Monoclinic Ag2BiAsO6 from first principles

Ag2BiAsO6 was modelled from AgAsO3 (C2/m) by replacing 50% of the As by Bi in an ordered pattern.

Our DFT code relaxed the cell in r2SCAN, with our DFT code's soft PAW datasets, plane waves to 500 eV, Gaussian smearing of 0.02 eV. A copy was also relaxed with PBEsol (our DFT code), the machine-learned potential SevenNet-0 and GAM (VASP).

Computing times, on virtual CPUs of a shared AMD EPYC server
Method | k-points | One run
r2SCAN (our DFT code) | 6×6×4 | 88 s on 1 CPU
PBEsol (our DFT code) | 6×6×4 | 56 s on 1 CPU
GAM (VASP) | 6×6×4 | not given
r2SCAN+D4 (VASP) | 6×6×4 | not given
HSE06 (VASP) | 3×3×3 | not given
HISS (our DFT code) | 4×4×3 | 2.4 min on 1 CPU
SevenNet-0 | n/a | under 1 s on 1 CPU
One run is the wall time to compute the 10-atom cell from scratch, at fixed geometry with those k-points, plus any analysis of its bands, orbitals and charges, which differs between methods. Semilocal runs correct the energies, forces and stresses of HISS (our DFT code) for a coarse k-mesh, and a single run's time leaves them out.

GAM is a nonseparable gradient functional of the Minnesota family, made for molecules, including those with transition metals.

The crystal is monoclinic (C2). Its primitive cell in POSCAR format:
Ag2BiAsO6
1.0
2.6897 -4.5766 -0.0205
2.6897 4.5766 -0.0205
-2.5982 0 5.5993
O Bi As Ag
6 1 1 2
Direct
0.2694 0.3039 0.8039
0.6961 0.7306 0.1961
0.9387 0.5431 0.8055
0.1357 0.4959 0.1935
0.4569 0.0613 0.1945
0.5041 0.8643 0.8065
0.6703 0.3297 0
0.3297 0.6703 0
0.2106 0.2115 0.4046
0.7885 0.7894 0.5954

Ag has 4 O at 2.31 to 2.43 Å; Bi has 6 O at 2.11 to 2.13 Å; As has 6 O at 1.85 to 1.89 Å.

At 0 K, r2SCAN finds no imaginary vibration at the zone centre.

Formation energy (eV/atom): r2SCAN gives −0.803, PBEsol gives −0.740, SevenNet-0 gives −0.746, GAM gives −0.647
Volume per atom (Å³): r2SCAN gives 13.74, PBEsol gives 13.58, SevenNet-0 gives 14.64, GAM gives 14.77
Bulk modulus (GPa): PBEsol gives 95, SevenNet-0 gives 76
Shear modulus (GPa): PBEsol gives 22, SevenNet-0 gives 14
Debye temperature from elasticity (K): PBEsol gives 248, SevenNet-0 gives 202

It has no band gap in r2SCAN.